Relaxed structures: La2SnO5

Films of La2SnO5 were cut with (010) or (100) faces. Each has the bulk's composition, and bare surfaces. Indices refer to the conventional cell of the ordered crystal (Pbam). The in-plane lattice was held at the bulk's, and all atoms relaxed.

La2SnO5 (Pbam), relaxed in r2SCAN+rVV10 (our DFT code):
{"group": "Pbam", "cell": {"a": 6.568, "b": 9.69, "c": 3.388}, "sites": [["La", "4g", 0.0586, 0.3323, 0], ["O", "2d", 0, 0.5, 0.5], ["O", "4g", 0.1703, 0.0728, 0], ["O", "4h", 0.1455, 0.8107, 0.5], ["Sn", "2b", 0, 0, 0.5]]}

La2SnO5 (Pbam), relaxed in PBEsol+D3 (SIESTA):
{"group": "Pbam", "cell": {"a": 6.497, "b": 9.633, "c": 3.411}, "sites": [["La", "4g", 0.0615, 0.3326, 0], ["O", "2d", 0, 0.5, 0.5], ["O", "4g", 0.1765, 0.0725, 0], ["O", "4h", 0.1462, 0.8058, 0.5], ["Sn", "2b", 0, 0, 0.5]]}

The (010) surface of La2SnO5 (Pbam), 9.7 Å film, relaxed in HSE06 (our DFT code):
16
Lattice="3.3787 0 0 0 6.5984 0 0 0 21.5216" pbc="T T F"
O 1.689 5.402 6.59
La 0 3.879 7.03
O 0 1.267 7.625
Sn 1.689 0.12 8.154
O 1.689 3.29 8.544
O 0 5.541 8.906
O 1.689 0.863 10.124
La 0 2.732 10.133
O 1.689 4.162 11.398
La 0 6.032 11.388
O 0 2.242 12.616
O 1.689 6.589 12.978
Sn 1.689 3.419 13.368
O 0 4.566 13.897
La 0 0.58 14.491
O 1.689 2.103 14.931

The (010) surface of La2SnO5 (Pbam), 9.7 Å film, relaxed in PBEsol (our DFT code):
16
Lattice="3.3843 0 0 0 6.5393 0 0 0 21.5216" pbc="T T F"
O 1.692 5.351 6.583
La 0 3.832 7.004
O 0 1.275 7.66
Sn 1.692 0.108 8.183
O 1.692 3.256 8.509
O 0 5.451 8.932
La 0 2.742 10.106
O 1.692 0.872 10.159
O 1.692 4.141 11.363
La 0 6.011 11.415
O 0 2.182 12.59
O 1.692 6.526 13.013
Sn 1.692 3.378 13.339
O 0 4.545 13.862
La 0 0.562 14.517
O 1.692 2.082 14.938

The (010) surface of La2SnO5 (Pbam), 9.7 Å film, relaxed in r2SCAN (our DFT code):
16
Lattice="3.3935 0 0 0 6.6068 0 0 0 21.5216" pbc="T T F"
O 1.697 5.417 6.577
La 0 3.879 6.994
O 0 1.267 7.637
Sn 1.697 0.112 8.162
O 1.697 3.292 8.509
O 0 5.53 8.911
O 1.697 0.871 10.132
La 0 2.756 10.114
O 1.697 4.175 11.39
La 0 6.06 11.407
O 0 2.226 12.61
O 1.697 6.596 13.013
Sn 1.697 3.415 13.359
O 0 4.57 13.884
La 0 0.575 14.528
O 1.697 2.113 14.945

The (010) surface of La2SnO5 (Pbam), 9.7 Å film, relaxed in r2SCAN+rVV10 (our DFT code):
16
Lattice="3.3883 0 0 0 6.5681 0 0 0 21.5216" pbc="T T F"
O 1.694 5.389 6.581
La 0 3.846 6.986
O 0 1.26 7.651
Sn 1.694 0.105 8.176
O 1.694 3.273 8.499
O 0 5.485 8.925
O 1.694 0.873 10.139
La 0 2.757 10.107
O 1.694 4.158 11.383
La 0 6.041 11.415
O 0 2.201 12.597
O 1.694 6.557 13.023
Sn 1.694 3.389 13.345
O 0 4.544 13.871
La 0 0.561 14.535
O 1.694 2.105 14.941

The (010) surface of La2SnO5 (Pbam), 9.7 Å film, relaxed in PBEsol+D3 (SIESTA):
16
Lattice="3.4114 0 0 0 6.4971 0 0 0 21.5216" pbc="T T F"
O 1.706 5.332 6.546
La 0 3.813 6.97
O 0 1.287 7.702
Sn 1.706 0.098 8.205
O 1.706 3.228 8.469
O 0 5.375 8.945
La 0 2.733 10.083
O 1.706 0.872 10.198
O 1.706 4.121 11.324
La 0 5.981 11.438
O 0 2.127 12.577
O 1.706 6.477 13.053
Sn 1.706 3.347 13.317
O 0 4.536 13.82
La 0 0.565 14.551
O 1.706 2.083 14.976

The (100) surface of La2SnO5 (Pbam), 9.8 Å film, relaxed in HSE06 (our DFT code):
24
Lattice="9.6909 0 0 0 3.3787 0 0 0 21.787" pbc="T T F"
O 3.956 0 6.662
O 6.69 1.689 6.901
O 0.103 1.689 7.158
La 1.693 0 7.388
Sn 4.822 1.689 7.649
La 7.938 0 7.834
O 2.966 1.689 8.688
O 5.496 0 8.793
O 0.706 0 9.751
O 7.926 1.689 9.86
La 3.226 0 10.609
Sn 0 1.689 10.893
O 4.845 1.689 10.893
La 6.465 0 11.178
O 1.765 1.689 11.927
O 8.985 0 12.036
O 4.195 0 12.994
O 6.725 1.689 13.099
La 1.753 0 13.953
Sn 4.869 1.689 14.138
La 7.998 0 14.399
O 9.588 1.689 14.629
O 3.001 1.689 14.886
O 5.735 0 15.125

The (100) surface of La2SnO5 (Pbam), 9.8 Å film, relaxed in PBEsol (our DFT code):
24
Lattice="9.663 0 0 0 3.3843 0 0 0 21.787" pbc="T T F"
O 3.938 0 6.666
O 6.696 1.692 6.93
O 0.094 1.692 7.192
La 1.679 0 7.393
Sn 4.81 1.692 7.666
La 7.929 0 7.88
O 2.929 1.692 8.7
O 5.47 0 8.83
O 0.691 0 9.729
O 7.876 1.692 9.871
La 3.221 0 10.591
Sn 0 1.692 10.893
O 4.832 1.692 10.893
La 6.442 0 11.196
O 1.787 1.692 11.916
O 8.972 0 12.058
O 4.193 0 12.957
O 6.734 1.692 13.087
La 1.734 0 13.907
Sn 4.853 1.692 14.121
La 7.984 0 14.394
O 9.569 1.692 14.595
O 2.967 1.692 14.857
O 5.725 0 15.121

The (100) surface of La2SnO5 (Pbam), 9.8 Å film, relaxed in r2SCAN (our DFT code):
24
Lattice="9.718 0 0 0 3.3935 0 0 0 21.787" pbc="T T F"
O 3.977 0 6.65
O 6.716 1.697 6.903
O 0.101 1.697 7.152
La 1.701 0 7.364
Sn 4.841 1.697 7.648
La 7.972 0 7.843
O 2.971 1.697 8.676
O 5.506 0 8.801
O 0.695 0 9.736
O 7.942 1.697 9.866
La 3.236 0 10.599
Sn 0 1.697 10.893
O 4.859 1.697 10.893
La 6.482 0 11.188
O 1.776 1.697 11.921
O 9.023 0 12.051
O 4.212 0 12.986
O 6.747 1.697 13.111
La 1.746 0 13.944
Sn 4.878 1.697 14.139
La 8.017 0 14.423
O 9.617 1.697 14.635
O 3.002 1.697 14.884
O 5.741 0 15.137

The (100) surface of La2SnO5 (Pbam), 9.8 Å film, relaxed in r2SCAN+rVV10 (our DFT code):
24
Lattice="9.6894 0 0 0 3.3883 0 0 0 21.787" pbc="T T F"
O 3.967 0 6.662
O 6.698 1.694 6.917
O 0.096 1.694 7.167
La 1.696 0 7.369
Sn 4.828 1.694 7.661
La 7.953 0 7.862
O 2.957 1.694 8.683
O 5.485 0 8.816
O 0.686 0 9.733
O 7.914 1.694 9.873
La 3.227 0 10.594
Sn 0 1.694 10.893
O 4.845 1.694 10.893
La 6.462 0 11.193
O 1.776 1.694 11.914
O 9.003 0 12.054
O 4.204 0 12.971
O 6.732 1.694 13.104
La 1.736 0 13.925
Sn 4.862 1.694 14.126
La 7.994 0 14.418
O 9.593 1.694 14.62
O 2.991 1.694 14.87
O 5.722 0 15.125

The (100) surface of La2SnO5 (Pbam), 9.8 Å film, relaxed in PBEsol+D3 (SIESTA):
24
Lattice="9.6331 0 0 0 3.4114 0 0 0 21.787" pbc="T T F"
O 3.922 0 6.644
O 6.698 1.706 6.928
O 0.08 1.706 7.204
La 1.666 0 7.368
Sn 4.796 1.706 7.671
La 7.904 0 7.915
O 2.886 1.706 8.695
O 5.443 0 8.859
O 0.673 0 9.704
O 7.815 1.706 9.884
La 3.209 0 10.562
Sn 0 1.706 10.893
O 4.817 1.706 10.893
La 6.424 0 11.225
O 1.818 1.706 11.903
O 8.96 0 12.083
O 4.19 0 12.928
O 6.747 1.706 13.092
La 1.729 0 13.872
Sn 4.837 1.706 14.116
La 7.967 0 14.419
O 9.553 1.706 14.583
O 2.935 1.706 14.859
O 5.711 0 15.143
